Crystal record: BaSr2MgTe4 (Imma)

BaSr2MgTe4 was modelled from BaSr2CaTe4 (P2/m) by replacing Ca by Mg, then rearranging the Mg and Sr atoms into a pattern of space group C2/m.

Method
Structure relaxed by HSE06 in the program VASP. Relaxed separately: r2SCAN (VASP) and the machine-learned potential SevenNet-l3i5.

Computing times, on virtual CPUs of a shared AMD EPYC server
Method | k-points | One run
HSE06 (VASP) | 2×2×2 | 10 min on 16 CPUs
r2SCAN (VASP) | 4×4×3 | 6.2 min on 16 CPUs
TASK (VASP) | 4×4×3 | 7.1 min on 8 CPUs
CAM-B3LYP (VASP) | 2×2×2 | 9.6 min on 16 CPUs
SevenNet-l3i5 | n/a | under 1 s on 1 CPU
One run is the wall time to compute the 16-atom cell from scratch, at fixed geometry with those k-points, plus any analysis of its bands, orbitals and charges, which differs between methods. Semilocal runs correct the energies, forces and stresses of HSE06 (VASP) for a coarse k-mesh, and a single run's time leaves them out.

Spin-orbit coupling is left out of the properties listed below, though the crystal holds Te. The HSE06 k-mesh is coarse, which can put its gap about 0.05 eV off.

Structure
The crystal is orthorhombic, Imma (No. 74), with a = 9.354 Å, b = 9.371 Å, c = 13.279 Å. Its sites are Mg 4c (1/4, 1/4, 1/4); Sr 4d (1/4, 1/4, 3/4), 4b (0, 0, 1/2); Te 8h (0, 0.023, 0.2543), 8i (0.259, 1/4, 0.0085); Ba 4a (0, 0, 0).

Stability
At 0 K, SevenNet-l3i5 finds no imaginary vibration at the zone centre. In HSE06 another ordering, of space group Cmmm, lies 39 meV/atom lower.

Properties
Property | Method and value
Band gap (eV) | HSE06 gives 2.10, r2SCAN gives 1.96
Formation energy (eV/atom) | HSE06 gives −1.639, r2SCAN gives −1.705, SevenNet-l3i5 gives −1.471
Volume per atom (Å³) | HSE06 gives 36.38, r2SCAN gives 36.68, SevenNet-l3i5 gives 37.11
Bulk modulus (GPa) | SevenNet-l3i5 gives 33
Harmonic-mean electron mass (m_e) | r2SCAN gives 0.260
Harmonic-mean hole mass (m_e) | r2SCAN gives 0.37

In HSE06 the gap is direct in this ordered cell; the valence edge is mainly Te p; the conduction edge is mainly Te s and Mg s. CAM-B3LYP typically makes a semiconductor's gap 2.5 eV too wide. The hybrid CAM-B3LYP in the program VASP disagrees on the band gap, giving 4.63 eV. TASK in the program VASP disagrees on the band gap, giving 2.96 eV.